Relaxed structures: Hf2PtSe3STe2

Biaxial strain was applied to Hf2PtSe3STe2 in the (001) plane. Positive strain is tensile. Indices refer to the conventional cell of the ordered crystal (Cm). The atoms and the rest of the lattice relaxed, so that the only stress is the imposed one.

Hf2PtSe3STe2 (Cm), +1% biaxial strain in the (001) plane, relaxed in r2SCAN+D3(BJ):
{"group": "Cm", "cell": {"a": 19.199, "b": 3.833, "c": 6.262, "beta": 91.87}, "sites": [["Hf", "2a", 0.1708, 0.5, 0.0026], ["Hf", "2a", 0.3478, 0, 0.0286], ["Pt", "2a", 0.4919, 0.5, 0.9959], ["S", "2a", 0.4453, 0, 0.7871], ["Se", "2a", 0.0475, 0.5, 0.2052], ["Se", "2a", 0.2214, 0, 0.2468], ["Se", "2a", 0.3941, 0.5, 0.2817], ["Te", "2a", 0.0978, 0, 0.7247], ["Te", "2a", 0.2835, 0.5, 0.7272]]}

Hf2PtSe3STe2 (Cm), +1% biaxial strain in the (001) plane, relaxed in rVV10:
{"group": "Cm", "cell": {"a": 19.468, "b": 3.895, "c": 6.233, "beta": 91.94}, "sites": [["Hf", "2a", 0.1711, 0.5, 0.003], ["Hf", "2a", 0.3493, 0, 0.0284], ["Pt", "2a", 0.4914, 0.5, 0.9956], ["S", "2a", 0.4445, 0, 0.7794], ["Se", "2a", 0.0478, 0.5, 0.2117], ["Se", "2a", 0.221, 0, 0.2512], ["Se", "2a", 0.3932, 0.5, 0.29], ["Te", "2a", 0.0982, 0, 0.7173], ["Te", "2a", 0.2835, 0.5, 0.7234]]}

Hf2PtSe3STe2 (Cm), +2% biaxial strain in the (001) plane, relaxed in r2SCAN+D3(BJ):
{"group": "Cm", "cell": {"a": 19.389, "b": 3.871, "c": 6.219, "beta": 91.82}, "sites": [["Hf", "2a", 0.1707, 0.5, 0.0034], ["Hf", "2a", 0.3475, 0, 0.0283], ["Pt", "2a", 0.4923, 0.5, 0.9959], ["S", "2a", 0.4454, 0, 0.7886], ["Se", "2a", 0.0473, 0.5, 0.2041], ["Se", "2a", 0.2213, 0, 0.246], ["Se", "2a", 0.3941, 0.5, 0.28], ["Te", "2a", 0.0979, 0, 0.7256], ["Te", "2a", 0.2834, 0.5, 0.7281]]}

Hf2PtSe3STe2 (Cm), +2% biaxial strain in the (001) plane, relaxed in rVV10:
{"group": "Cm", "cell": {"a": 19.66, "b": 3.934, "c": 6.181, "beta": 91.9}, "sites": [["Hf", "2a", 0.1709, 0.5, 0.0039], ["Hf", "2a", 0.3493, 0, 0.0278], ["Pt", "2a", 0.4918, 0.5, 0.9956], ["S", "2a", 0.4448, 0, 0.7802], ["Se", "2a", 0.0476, 0.5, 0.2113], ["Se", "2a", 0.2208, 0, 0.2505], ["Se", "2a", 0.3932, 0.5, 0.2888], ["Te", "2a", 0.0983, 0, 0.7176], ["Te", "2a", 0.2834, 0.5, 0.7242]]}

Hf2PtSe3STe2 (Cm), +3% biaxial strain in the (001) plane, relaxed in r2SCAN+D3(BJ):
{"group": "Cm", "cell": {"a": 19.579, "b": 3.909, "c": 6.175, "beta": 91.78}, "sites": [["Hf", "2a", 0.1705, 0.5, 0.004], ["Hf", "2a", 0.3473, 0, 0.028], ["Pt", "2a", 0.4927, 0.5, 0.996], ["S", "2a", 0.4456, 0, 0.7903], ["Se", "2a", 0.0472, 0.5, 0.2032], ["Se", "2a", 0.2213, 0, 0.245], ["Se", "2a", 0.3941, 0.5, 0.2783], ["Te", "2a", 0.098, 0, 0.7264], ["Te", "2a", 0.2833, 0.5, 0.7288]]}

Hf2PtSe3STe2 (Cm), +3% biaxial strain in the (001) plane, relaxed in rVV10:
{"group": "Cm", "cell": {"a": 19.853, "b": 3.972, "c": 6.127, "beta": 91.85}, "sites": [["Hf", "2a", 0.1707, 0.5, 0.0047], ["Hf", "2a", 0.3493, 0, 0.0271], ["Pt", "2a", 0.4922, 0.5, 0.9957], ["S", "2a", 0.445, 0, 0.7811], ["Se", "2a", 0.0475, 0.5, 0.2111], ["Se", "2a", 0.2206, 0, 0.2497], ["Se", "2a", 0.3932, 0.5, 0.2877], ["Te", "2a", 0.0983, 0, 0.7178], ["Te", "2a", 0.2833, 0.5, 0.725]]}

Hf2PtSe3STe2 (Cm), +3% biaxial strain in the (001) plane, other dimensions held, relaxed in r2SCAN+D3(BJ):
{"group": "Cm", "cell": {"a": 19.58, "b": 3.909, "c": 6.305, "beta": 91.96}, "sites": [["Hf", "2a", 0.1711, 0.5, 0.0041], ["Hf", "2a", 0.347, 0, 0.0273], ["Pt", "2a", 0.4927, 0.5, 0.9964], ["S", "2a", 0.4453, 0, 0.7949], ["Se", "2a", 0.0477, 0.5, 0.1988], ["Se", "2a", 0.2217, 0, 0.2414], ["Se", "2a", 0.394, 0.5, 0.2725], ["Te", "2a", 0.0978, 0, 0.7328], ["Te", "2a", 0.2829, 0.5, 0.7317]]}

Hf2PtSe3STe2 (Cm), +3% biaxial strain in the (001) plane, other dimensions held, relaxed in rVV10:
{"group": "Cm", "cell": {"a": 19.853, "b": 3.972, "c": 6.286, "beta": 92.06}, "sites": [["Hf", "2a", 0.1716, 0.5, 0.0045], ["Hf", "2a", 0.3487, 0, 0.0268], ["Pt", "2a", 0.4922, 0.5, 0.9963], ["S", "2a", 0.4445, 0, 0.7872], ["Se", "2a", 0.0481, 0.5, 0.205], ["Se", "2a", 0.2211, 0, 0.2458], ["Se", "2a", 0.3929, 0.5, 0.2806], ["Te", "2a", 0.0981, 0, 0.7261], ["Te", "2a", 0.2828, 0.5, 0.7278]]}
